Relaxed structures: Ti3C2Ge

The amount of B in Ti3C2Ge was varied, by putting it in place of one C atom in cells of 36 and 12 atoms. In each cell the atoms and the lattice relaxed.

Ti3C2Ge (P63/mmc), relaxed in rSCAN (VASP):
{"group": "P6_3/mmc", "cell": {"a": 3.088, "c": 17.776}, "sites": [["C", "4f", "1/3", "2/3", 0.572], ["Ge", "2b", 0, 0, 0.25], ["Ti", "2a", 0, 0, 0], ["Ti", "4f", "1/3", "2/3", 0.1331]]}

B substituting for C in Ti3C2Ge (P63/mmc), 8.33% B, relaxed in r2SCAN (VASP):
{"group": "P31m", "cell": {"a": 5.374, "c": 17.834}, "sites": [["B", "1a", 0, 0, 0.4275], ["C", "1a", 0, 0, 0.0717], ["C", "2b", "1/3", "2/3", 0.0717], ["C", "2b", "1/3", "2/3", 0.428], ["C", "3c", 0, 0.6663, 0.5731], ["C", "3c", 0, 0.6666, 0.9278], ["Ge", "3c", 0, 0.3293, 0.2491], ["Ge", "3c", 0, 0.3323, 0.7504], ["Ti", "1a", 0, 0, 0.6332], ["Ti", "1a", 0, 0, 0.8673], ["Ti", "2b", "1/3", "2/3", 0.6342], ["Ti", "2b", "1/3", "2/3", 0.8672], ["Ti", "3c", 0, 0.3333, 0.9997], ["Ti", "3c", 0, 0.3382, 0.5011], ["Ti", "3c", 0, 0.659, 0.3659], ["Ti", "3c", 0, 0.6663, 0.1323]]}

B substituting for C in Ti3C2Ge (P63/mmc), 8.33% B, relaxed in PBEsol (Quantum ESPRESSO):
{"group": "P31m", "cell": {"a": 5.323, "c": 17.724}, "sites": [["B", "1a", 0, 0, 0.5721], ["C", "1a", 0, 0, 0.9287], ["C", "2b", "1/3", "2/3", 0.5716], ["C", "2b", "1/3", "2/3", 0.9288], ["C", "3c", 0, 0.6665, 0.4275], ["C", "3c", 0, 0.6666, 0.0717], ["Ge", "3c", 0, 0.3295, 0.7509], ["Ge", "3c", 0, 0.3322, 0.2496], ["Ti", "1a", 0, 0, 0.1323], ["Ti", "1a", 0, 0, 0.3671], ["Ti", "2b", "1/3", "2/3", 0.1325], ["Ti", "2b", "1/3", "2/3", 0.3661], ["Ti", "3c", 0, 0.3333, 0.0003], ["Ti", "3c", 0, 0.3388, 0.4988], ["Ti", "3c", 0, 0.6585, 0.634], ["Ti", "3c", 0, 0.6663, 0.868]]}

B substituting for C in Ti3C2Ge (P63/mmc), 8.33% B, relaxed in LDA (CP2K):
{"group": "P31m", "cell": {"a": 5.281, "c": 17.559}, "sites": [["B", "1a", 0, 0, 0.4278], ["C", "1a", 0, 0, 0.0714], ["C", "2b", "1/3", "2/3", 0.0714], ["C", "2b", "1/3", "2/3", 0.4283], ["C", "3c", 0, 0.6665, 0.5726], ["C", "3c", 0, 0.6666, 0.9282], ["Ge", "3c", 0, 0.3294, 0.2491], ["Ge", "3c", 0, 0.3323, 0.7504], ["Ti", "1a", 0, 0, 0.6331], ["Ti", "1a", 0, 0, 0.8674], ["Ti", "2b", "1/3", "2/3", 0.6341], ["Ti", "2b", "1/3", "2/3", 0.8672], ["Ti", "3c", 0, 0.3333, 0.9997], ["Ti", "3c", 0, 0.3386, 0.5012], ["Ti", "3c", 0, 0.6588, 0.3659], ["Ti", "3c", 0, 0.6664, 0.1323]]}

B substituting for C in Ti3C2Ge (P63/mmc), 25% B, relaxed in r2SCAN (VASP):
12
Lattice="3.1188 0 0 -1.5594 2.7009 0 0 0 17.9167" pbc="T T T"
C 1.559 0.9 1.262
Ti 0 1.801 2.345
Ge 0 0 4.417
Ti 0 1.801 6.505
B 1.559 0.9 7.673
Ti 0 0 9.025
C 0 1.801 10.32
Ti 1.559 0.9 11.392
Ge 0 0 13.469
Ti 1.559 0.9 15.537
C 0 1.801 16.616
Ti 0 0 17.897

B substituting for C in Ti3C2Ge (P63/mmc), 25% B, relaxed in PBEsol (Quantum ESPRESSO):
12
Lattice="3.0875 0 0 -1.5438 2.6739 0 0 0 17.8139" pbc="T T T"
C 1.544 0.891 1.248
Ti 0 1.783 2.325
Ge 0 0 4.391
Ti 0 1.783 6.46
B 1.544 0.891 7.634
Ti 0 0 8.984
C 0 1.783 10.248
Ti 1.544 0.891 11.324
Ge 0 0 13.393
Ti 1.544 0.891 15.457
C 0 1.783 16.531
Ti 0 0 17.796

B substituting for C in Ti3C2Ge (P63/mmc), 25% B, relaxed in rSCAN (VASP):
12
Lattice="3.1128 0 0 -1.5564 2.6957 0 0 0 17.889" pbc="T T T"
C 1.556 0.899 1.258
Ti 0 1.797 2.338
Ge 0 0 4.411
Ti 0 1.797 6.498
B 1.556 0.899 7.665
Ti 0 0 9.014
C 0 1.797 10.302
Ti 1.556 0.899 11.373
Ge 0 0 13.448
Ti 1.556 0.899 15.513
C 0 1.797 16.591
Ti 0 0 17.868
